Relaxed structures: SrCa6Mg2

In SrCa6Mg2, one Ca atom in 24 (site 2 of 3) was replaced by Y, Cd or La. All runs used one cell of 36 atoms, in which the atoms and the lattice relaxed.

SrCa6Mg2 (P4/mmm), relaxed in r2SCAN:
{"group": "P4/mmm", "cell": {"a": 5.289, "c": 13.207}, "sites": [["Ca", "1b", 0, 0, 0.5], ["Ca", "1d", 0.5, 0.5, 0.5], ["Ca", "4i", 0, 0.5, 0.2741], ["Mg", "2h", 0.5, 0.5, 0.1099], ["Sr", "1a", 0, 0, 0]]}

SrCa6Mg2 (P4/mmm), relaxed in PBEsol:
{"group": "P4/mmm", "cell": {"a": 5.207, "c": 12.956}, "sites": [["Ca", "1b", 0, 0, 0.5], ["Ca", "1d", 0.5, 0.5, 0.5], ["Ca", "4i", 0, 0.5, 0.2759], ["Mg", "2h", 0.5, 0.5, 0.1111], ["Sr", "1a", 0, 0, 0]]}

SrCa6Mg2 (P4/mmm), relaxed in HSE12:
{"group": "P4/mmm", "cell": {"a": 5.327, "c": 13.31}, "sites": [["Ca", "1b", 0, 0, 0.5], ["Ca", "1d", 0.5, 0.5, 0.5], ["Ca", "4i", 0, 0.5, 0.2739], ["Mg", "2h", 0.5, 0.5, 0.1099], ["Sr", "1a", 0, 0, 0]]}

SrCa6Mg2 (P4/mmm), relaxed in HSE06:
{"group": "P4/mmm", "cell": {"a": 5.332, "c": 13.222}, "sites": [["Ca", "1b", 0, 0, 0.5], ["Ca", "1d", 0.5, 0.5, 0.5], ["Ca", "4i", 0, 0.5, 0.274], ["Mg", "2h", 0.5, 0.5, 0.1103], ["Sr", "1a", 0, 0, 0]]}

Y substituting for Ca (site 2 of 3) in SrCa6Mg2 (P4/mmm), 1 in 24, relaxed in r2SCAN:
{"group": "I4/mmm", "cell": {"a": 10.531, "c": 26.407}, "sites": [["Ca", "2a", 0, 0, 0], ["Ca", "4c", 0, 0.5, 0], ["Ca", "8h", 0.2468, 0.2468, 0.5], ["Ca", "16n", 0, 0.2476, 0.3887], ["Ca", "16n", 0, 0.2502, 0.1128], ["Mg", "4e", 0, 0, 0.1953], ["Mg", "4e", 0, 0, 0.305], ["Mg", "8g", 0, 0.5, 0.1948], ["Sr", "8f", 0.25, 0.25, 0.25], ["Y", "2b", 0, 0, 0.5]]}

Y substituting for Ca (site 2 of 3) in SrCa6Mg2 (P4/mmm), 1 in 24, relaxed in PBEsol:
{"group": "I4/mmm", "cell": {"a": 10.358, "c": 25.952}, "sites": [["Ca", "2a", 0, 0, 0], ["Ca", "4c", 0, 0.5, 0], ["Ca", "8h", 0.2466, 0.2466, 0.5], ["Ca", "16n", 0, 0.2473, 0.3897], ["Ca", "16n", 0, 0.2504, 0.1118], ["Mg", "4e", 0, 0, 0.1945], ["Mg", "4e", 0, 0, 0.3054], ["Mg", "8g", 0, 0.5, 0.1942], ["Sr", "8f", 0.25, 0.25, 0.25], ["Y", "2b", 0, 0, 0.5]]}

Y substituting for Ca (site 2 of 3) in SrCa6Mg2 (P4/mmm), 1 in 24, relaxed in HSE06:
{"group": "I4/mmm", "cell": {"a": 10.614, "c": 26.426}, "sites": [["Ca", "2a", 0, 0, 0], ["Ca", "4c", 0, 0.5, 0], ["Ca", "8h", 0.2468, 0.2468, 0.5], ["Ca", "16n", 0, 0.2477, 0.3889], ["Ca", "16n", 0, 0.2501, 0.113], ["Mg", "4e", 0, 0, 0.1955], ["Mg", "4e", 0, 0, 0.3057], ["Mg", "8g", 0, 0.5, 0.1946], ["Sr", "8f", 0.25, 0.25, 0.25], ["Y", "2b", 0, 0, 0.5]]}

Cd substituting for Ca (site 2 of 3) in SrCa6Mg2 (P4/mmm), 1 in 24, relaxed in r2SCAN:
{"group": "I4/mmm", "cell": {"a": 10.464, "c": 26.356}, "sites": [["Ca", "2a", 0, 0, 0], ["Ca", "4c", 0, 0.5, 0], ["Ca", "8h", 0.2291, 0.2291, 0.5], ["Ca", "16n", 0, 0.2443, 0.3867], ["Ca", "16n", 0, 0.2531, 0.1102], ["Cd", "2b", 0, 0, 0.5], ["Mg", "4e", 0, 0, 0.1905], ["Mg", "4e", 0, 0, 0.2999], ["Mg", "8g", 0, 0.5, 0.1948], ["Sr", "8f", 0.25, 0.25, 0.25]]}

Cd substituting for Ca (site 2 of 3) in SrCa6Mg2 (P4/mmm), 1 in 24, relaxed in PBEsol:
{"group": "I4/mmm", "cell": {"a": 10.302, "c": 25.854}, "sites": [["Ca", "2a", 0, 0, 0], ["Ca", "4c", 0, 0.5, 0], ["Ca", "8h", 0.2311, 0.2311, 0.5], ["Ca", "16n", 0, 0.2442, 0.388], ["Ca", "16n", 0, 0.2528, 0.1094], ["Cd", "2b", 0, 0, 0.5], ["Mg", "4e", 0, 0, 0.1903], ["Mg", "4e", 0, 0, 0.3011], ["Mg", "8g", 0, 0.5, 0.1941], ["Sr", "8f", 0.25, 0.25, 0.25]]}

Cd substituting for Ca (site 2 of 3) in SrCa6Mg2 (P4/mmm), 1 in 24, relaxed in HSE06:
{"group": "I4/mmm", "cell": {"a": 10.549, "c": 26.443}, "sites": [["Ca", "2a", 0, 0, 0], ["Ca", "4c", 0, 0.5, 0], ["Ca", "8h", 0.2305, 0.2305, 0.5], ["Ca", "16n", 0, 0.245, 0.3866], ["Ca", "16n", 0, 0.2527, 0.1105], ["Cd", "2b", 0, 0, 0.5], ["Mg", "4e", 0, 0, 0.1906], ["Mg", "4e", 0, 0, 0.3002], ["Mg", "8g", 0, 0.5, 0.1947], ["Sr", "8f", 0.25, 0.25, 0.25]]}

La substituting for Ca (site 2 of 3) in SrCa6Mg2 (P4/mmm), 1 in 24, relaxed in r2SCAN:
{"group": "I4/mmm", "cell": {"a": 10.576, "c": 26.355}, "sites": [["Ca", "2a", 0, 0, 0], ["Ca", "4c", 0, 0.5, 0], ["Ca", "8h", 0.2494, 0.2494, 0.5], ["Ca", "16n", 0, 0.2494, 0.3877], ["Ca", "16n", 0, 0.2498, 0.1131], ["La", "2b", 0, 0, 0.5], ["Mg", "4e", 0, 0, 0.1959], ["Mg", "4e", 0, 0, 0.3057], ["Mg", "8g", 0, 0.5, 0.1949], ["Sr", "8f", 0.25, 0.25, 0.25]]}

La substituting for Ca (site 2 of 3) in SrCa6Mg2 (P4/mmm), 1 in 24, relaxed in PBEsol:
{"group": "I4/mmm", "cell": {"a": 10.401, "c": 25.885}, "sites": [["Ca", "2a", 0, 0, 0], ["Ca", "4c", 0, 0.5, 0], ["Ca", "8h", 0.2489, 0.2489, 0.5], ["Ca", "16n", 0, 0.2486, 0.3888], ["Ca", "16n", 0, 0.2502, 0.1121], ["La", "2b", 0, 0, 0.5], ["Mg", "4e", 0, 0, 0.1946], ["Mg", "4e", 0, 0, 0.3056], ["Mg", "8g", 0, 0.5, 0.1942], ["Sr", "8f", 0.25, 0.25, 0.25]]}

La substituting for Ca (site 2 of 3) in SrCa6Mg2 (P4/mmm), 1 in 24, relaxed in HSE12:
{"group": "I4/mmm", "cell": {"a": 10.69, "c": 26.37}, "sites": [["Ca", "2a", 0, 0, 0], ["Ca", "4c", 0, 0.5, 0], ["Ca", "8h", 0.2498, 0.2498, 0], ["Ca", "16n", 0, 0.2494, 0.1137], ["Ca", "16n", 0, 0.2496, 0.3879], ["La", "2b", 0, 0, 0.5], ["Mg", "4e", 0, 0, 0.1966], ["Mg", "4e", 0, 0, 0.3069], ["Mg", "8g", 0, 0.5, 0.1947], ["Sr", "8f", 0.25, 0.25, 0.25]]}

La substituting for Ca (site 2 of 3) in SrCa6Mg2 (P4/mmm), 1 in 24, relaxed in HSE06:
{"group": "I4/mmm", "cell": {"a": 10.685, "c": 26.273}, "sites": [["Ca", "2a", 0, 0, 0], ["Ca", "4c", 0, 0.5, 0], ["Ca", "8h", 0.2499, 0.2499, 0.5], ["Ca", "16n", 0, 0.2494, 0.3879], ["Ca", "16n", 0, 0.2496, 0.1134], ["La", "2b", 0, 0, 0.5], ["Mg", "4e", 0, 0, 0.1961], ["Mg", "4e", 0, 0, 0.3065], ["Mg", "8g", 0, 0.5, 0.1945], ["Sr", "8f", 0.25, 0.25, 0.25]]}
